Relaxed structures: InAlB4N6

The amount of Ge in InAlB4N6 was varied, by putting it in place of one B atom (site 1 of 4) in cells of 36 and 12 atoms. In each cell the atoms and the lattice relaxed.

InAlB4N6 (P3m1), relaxed in HSE06:
{"group": "P3m1", "cell": {"a": 2.793, "c": 14.144}, "sites": [["Al", "1b", "1/3", "2/3", 0.8203], ["B", "1b", "1/3", "2/3", 0.5035], ["B", "1c", "2/3", "1/3", 0.3571], ["B", "1c", "2/3", "1/3", 0.6502], ["B", "1c", "2/3", "1/3", 0.981], ["In", "1b", "1/3", "2/3", 0.1687], ["N", "1b", "1/3", "2/3", 0.0173], ["N", "1b", "1/3", "2/3", 0.3953], ["N", "1b", "1/3", "2/3", 0.6882], ["N", "1c", "2/3", "1/3", 0.2524], ["N", "1c", "2/3", "1/3", 0.5418], ["N", "1c", "2/3", "1/3", 0.8742]]}

InAlB4N6 (P3m1), relaxed in HISS:
{"group": "P3m1", "cell": {"a": 2.782, "c": 14.064}, "sites": [["Al", "1b", "1/3", "2/3", 0.8206], ["B", "1b", "1/3", "2/3", 0.5034], ["B", "1c", "2/3", "1/3", 0.3568], ["B", "1c", "2/3", "1/3", 0.6503], ["B", "1c", "2/3", "1/3", 0.9812], ["In", "1b", "1/3", "2/3", 0.1688], ["N", "1b", "1/3", "2/3", 0.018], ["N", "1b", "1/3", "2/3", 0.3949], ["N", "1b", "1/3", "2/3", 0.6885], ["N", "1c", "2/3", "1/3", 0.2515], ["N", "1c", "2/3", "1/3", 0.5417], ["N", "1c", "2/3", "1/3", 0.8742]]}

Ge substituting for B (site 1 of 4) in InAlB4N6 (P3m1), 8.33% Ge, relaxed in r2SCAN:
{"group": "P31m", "cell": {"a": 4.881, "c": 14.505}, "sites": [["Al", "3c", 0, 0.3328, 0.1801], ["B", "1a", 0, 0, 0.0238], ["B", "1a", 0, 0, 0.3479], ["B", "2b", "1/3", "2/3", 0.0246], ["B", "2b", "1/3", "2/3", 0.3462], ["B", "2b", "1/3", "2/3", 0.6407], ["B", "3c", 0, 0.3439, 0.4904], ["Ge", "1a", 0, 0, 0.6432], ["In", "3c", 0, 0.3538, 0.8354], ["N", "1a", 0, 0, 0.1301], ["N", "1a", 0, 0, 0.4562], ["N", "1a", 0, 0, 0.7645], ["N", "2b", "1/3", "2/3", 0.1308], ["N", "2b", "1/3", "2/3", 0.4533], ["N", "2b", "1/3", "2/3", 0.74], ["N", "3c", 0, 0.3326, 0.3109], ["N", "3c", 0, 0.3337, 0.9907], ["N", "3c", 0, 0.3635, 0.5969]]}

Ge substituting for B (site 1 of 4) in InAlB4N6 (P3m1), 8.33% Ge, relaxed in PBEsol:
{"group": "P31m", "cell": {"a": 4.866, "c": 14.519}, "sites": [["Al", "3c", 0, 0.3327, 0.1805], ["B", "1a", 0, 0, 0.023], ["B", "1a", 0, 0, 0.3481], ["B", "2b", "1/3", "2/3", 0.0239], ["B", "2b", "1/3", "2/3", 0.3464], ["B", "2b", "1/3", "2/3", 0.64], ["B", "3c", 0, 0.3434, 0.4902], ["Ge", "1a", 0, 0, 0.6436], ["In", "3c", 0, 0.3545, 0.8357], ["N", "1a", 0, 0, 0.1293], ["N", "1a", 0, 0, 0.4567], ["N", "1a", 0, 0, 0.7651], ["N", "2b", "1/3", "2/3", 0.13], ["N", "2b", "1/3", "2/3", 0.4535], ["N", "2b", "1/3", "2/3", 0.7397], ["N", "3c", 0, 0.3324, 0.3118], ["N", "3c", 0, 0.3338, 0.9908], ["N", "3c", 0, 0.3651, 0.5968]]}

Ge substituting for B (site 1 of 4) in InAlB4N6 (P3m1), 25% Ge, spin-polarized, relaxed in r2SCAN:
12
Lattice="2.8637 0 0 -1.4318 2.48 0 0 0 15.1816" pbc="T T T"
In 0 1.653 2.294
N 1.432 0.827 3.753
Ge 1.432 0.827 5.455
N 0 1.653 6.387
B 0 1.653 7.94
N 1.432 0.827 8.431
B 1.432 0.827 10.011
N 0 1.653 10.507
Al 0 1.653 12.434
N 1.432 0.827 13.092
B 1.432 0.827 14.658
N 0 1.653 15.105
